Relaxed structures: HgZn3S3Te

In HgZn3S3Te, every Zn atom was replaced by Mg or Cd. Each began in the structure of HgZn3S3Te, and the atoms and the lattice relaxed within its symmetry.

HgMg3S3Te (R3m), relaxed in PBEsol (VASP):
{"group": "R3m", "cell": {"a": 4.158, "c": 40.761}, "sites": [["Hg", "3a", 0, 0, 0.2412], ["Mg", "3a", 0, 0, 0.0092], ["Mg", "3a", 0, 0, 0.4971], ["Mg", "3a", 0, 0, 0.753], ["S", "3a", 0, 0, 0.1795], ["S", "3a", 0, 0, 0.4368], ["S", "3a", 0, 0, 0.6927], ["Te", "3a", 0, 0, 0.9405]]}

HgCd3S3Te (R3m), relaxed in PBEsol (VASP):
{"group": "R3m", "cell": {"a": 4.24, "c": 41.772}, "sites": [["Cd", "3a", 0, 0, 0.0068], ["Cd", "3a", 0, 0, 0.4978], ["Cd", "3a", 0, 0, 0.7523], ["Hg", "3a", 0, 0, 0.2426], ["S", "3a", 0, 0, 0.1824], ["S", "3a", 0, 0, 0.4371], ["S", "3a", 0, 0, 0.6916], ["Te", "3a", 0, 0, 0.9394]]}

HgCd3S3Te (R3m), held on the lattice of HgZn3S3Te, relaxed in r2SCAN (VASP):
{"group": "R3m", "cell": {"a": 3.981, "c": 40.301}, "sites": [["Cd", "3a", 0, 0, 0.0067], ["Cd", "3a", 0, 0, 0.4973], ["Cd", "3a", 0, 0, 0.7522], ["Hg", "3a", 0, 0, 0.2411], ["S", "3a", 0, 0, 0.182], ["S", "3a", 0, 0, 0.4373], ["S", "3a", 0, 0, 0.6923], ["Te", "3a", 0, 0, 0.9411]]}

HgCd3S3Te (R3m), held on the lattice of HgZn3S3Te, relaxed in PBEsol (VASP):
{"group": "R3m", "cell": {"a": 3.952, "c": 40.074}, "sites": [["Cd", "3a", 0, 0, 0.2478], ["Cd", "3a", 0, 0, 0.5029], ["Cd", "3a", 0, 0, 0.9931], ["Hg", "3a", 0, 0, 0.759], ["S", "3a", 0, 0, 0.3077], ["S", "3a", 0, 0, 0.5627], ["S", "3a", 0, 0, 0.818], ["Te", "3a", 0, 0, 0.0587]]}
